Crystal record: AgCuPS4 (I-4)

The starting structure is a calculated one from the Alexandria database (agm005056345).

How was it computed?
Structure relaxed by r2SCAN in the program VASP. Relaxed separately: PBEsol (VASP) and the machine-learned potential MACE-MPA-0.

Computing times, on virtual CPUs of a shared AMD EPYC server
Method | k-points | One run
r2SCAN (VASP) | 9×9×9 | not given
r2SCAN (GPAW) | 9×9×9 | 7.4 min on 8 CPUs
PBEsol (VASP) | 9×9×9 | not given
SCAN+rVV10 (VASP) | 9×9×9 | not given
MACE-MPA-0 | n/a | under 1 s on 1 CPU
One run is the wall time to compute the 7-atom cell from scratch, at fixed geometry with those k-points, plus any analysis of its bands, orbitals and charges, which differs between methods.

The formation energy's elemental references include orthorhombic P and the S8 molecule. The density of states is a broadened average over interpolated bands, and can be 20% or more from the value at the Fermi level itself.

Where are the atoms?
data_AgCuPS4
_symmetry_space_group_name_H-M 'I-4'
_symmetry_Int_Tables_number 82
_cell_length_a 5.921
_cell_length_b 5.921
_cell_length_c 8.607
_cell_angle_alpha 90
_cell_angle_beta 90
_cell_angle_gamma 90
loop_
_atom_site_label
_atom_site_fract_x
_atom_site_fract_y
_atom_site_fract_z
P1 0.5 0 0.25
S1 0.3074 0.2263 0.1289
Cu1 0 0 0.5
Ag1 0 0 0

What does the calculation predict?
Property | Method and value
Formation energy (eV/atom) | r2SCAN gives −0.278, PBEsol gives −0.211, MACE-MPA-0 gives −0.204
Volume per atom (Å³) | r2SCAN gives 21.55, PBEsol gives 20.82, MACE-MPA-0 gives 22.07
Bulk modulus (GPa) | MACE-MPA-0 gives 29
Density of states at E_F (states/eV per atom) | r2SCAN gives 0.64, PBEsol gives 0.66

It has no band gap in r2SCAN, and the states at the Fermi level are mainly S p and Cu d. The hybrid HSE06 in the program VASP has no result, as it failed a test of convergence.

What is known of its stability?
At 0 K, MACE-MPA-0 finds no imaginary vibration in a supercell of 56 atoms.